Relaxed structures: CO2

Hydrostatic pressure was applied to CO2. The atoms and the lattice relaxed at each pressure.

CO2 (P42/mnm), relaxed in LDA (Quantum ESPRESSO):
{"group": "P4_2/mnm", "cell": {"a": 4.094, "c": 4.362}, "sites": [["C", "2a", 0, 0, 0], ["O", "4f", 0.2009, 0.2009, 0]]}

CO2 (P42/mnm), at 1 GPa, relaxed in r2SCAN+rVV10 (our DFT code) (doubtful):
{"group": "P4_2/mnm", "cell": {"a": 4.066, "c": 4.552}, "sites": [["C", "2a", 0, 0, 0], ["O", "4f", 0.2017, 0.2017, 0]]}

CO2 (P42/mnm), at 1 GPa, relaxed in rVV10 (our DFT code):
{"group": "P4_2/mnm", "cell": {"a": 4.115, "c": 4.577}, "sites": [["C", "2a", 0, 0, 0], ["O", "4f", 0.2013, 0.2013, 0]]}

CO2 (P42/mnm), at 1 GPa, relaxed in LDA (Quantum ESPRESSO):
{"group": "P4_2/mnm", "cell": {"a": 3.994, "c": 4.337}, "sites": [["C", "2a", 0, 0, 0], ["O", "4f", 0.2058, 0.2058, 0]]}

CO2 (P42/mnm), at 2 GPa, relaxed in rVV10 (our DFT code):
{"group": "P4_2/mnm", "cell": {"a": 4.032, "c": 4.53}, "sites": [["C", "2a", 0, 0, 0], ["O", "4f", 0.2053, 0.2053, 0]]}

CO2 (P42/mnm), at 2 GPa, relaxed in LDA (Quantum ESPRESSO):
{"group": "P4_2/mnm", "cell": {"a": 3.925, "c": 4.311}, "sites": [["C", "2a", 0, 0, 0], ["O", "4f", 0.2093, 0.2093, 0]]}

CO2 (P42/mnm), at 4 GPa, relaxed in r2SCAN+rVV10 (our DFT code) (doubtful):
{"group": "P4_2/mnm", "cell": {"a": 3.883, "c": 4.432}, "sites": [["C", "2a", 0, 0, 0], ["O", "4f", 0.211, 0.211, 0]]}
